GaB3Sb2As2 (Cm)

GaB3Sb2As2 was built from AlB3As4 (Cm; itself made from BAs by substitution) by replacing 50% of the As by Sb in an ordered pattern, then replacing Al by Ga.

Structure relaxed by r2SCAN in our DFT code. Also run on that structure: the hybrid HSE06 (VASP). Relaxed separately: PBEsol (our DFT code) and the machine-learned potential PET-OMAD-S.

Computing times, on virtual CPUs of a shared Intel Xeon server
Method | k-points | One run
r2SCAN (our DFT code) | 11×11×6 | 3.6 min on 2 CPUs
PBEsol (our DFT code) | 11×11×6 | 3.6 min on 1 CPU
HLE17 (VASP) | 11×11×6 | not given
r2SCAN0 (VASP) | 6×6×3 | not given
HSE06 (VASP) | 6×6×3 | not given
PET-OMAD-S | n/a | under 1 s on 1 CPU
One run is the wall time to compute the 8-atom cell from scratch, at fixed geometry with those k-points, plus any analysis of its bands, orbitals and charges, which differs between methods.

Spin-orbit coupling is left out of the properties listed below, though the crystal holds Sb.

Property | r2SCAN | HSE06 | PBEsol | PET-OMAD-S
Band gap (eV) | 0.00 | 0.36 | 0.00 | n/a
Formation energy (eV/atom) | 0.203 | n/a | 0.262 | 0.242
Volume per atom (Å³) | 18.04 | n/a | 17.73 | 17.69
Bulk modulus (GPa) | n/a | n/a | n/a | 95
Highest TO phonon at Γ (cm⁻¹) | 621 | n/a | 624 | 627

It has no band gap in r2SCAN.

At 0 K, r2SCAN finds no imaginary vibration at the zone centre. In r2SCAN it is unstable against its elements.

Monoclinic, Cm (No. 8), with a = 12.222 Å, b = 3.679 Å, c = 6.514 Å, β = 99.8°
B 2a (0.6997, 0, 0.591), 2a (0.4336, 0, 0.825), 2a (0.1754, 0, 0.033)
Ga 2a (0.9407, 0, 0.295)
As 2a (0.0008, 0, 0.970), 2a (0.2574, 0, 0.759)
Sb 2a (0.7298, 0, 0.238), 2a (0.5124, 0, 0.539)

Ga has 1 As at 2.35 and 3 Sb at 2.49 to 2.54 Å.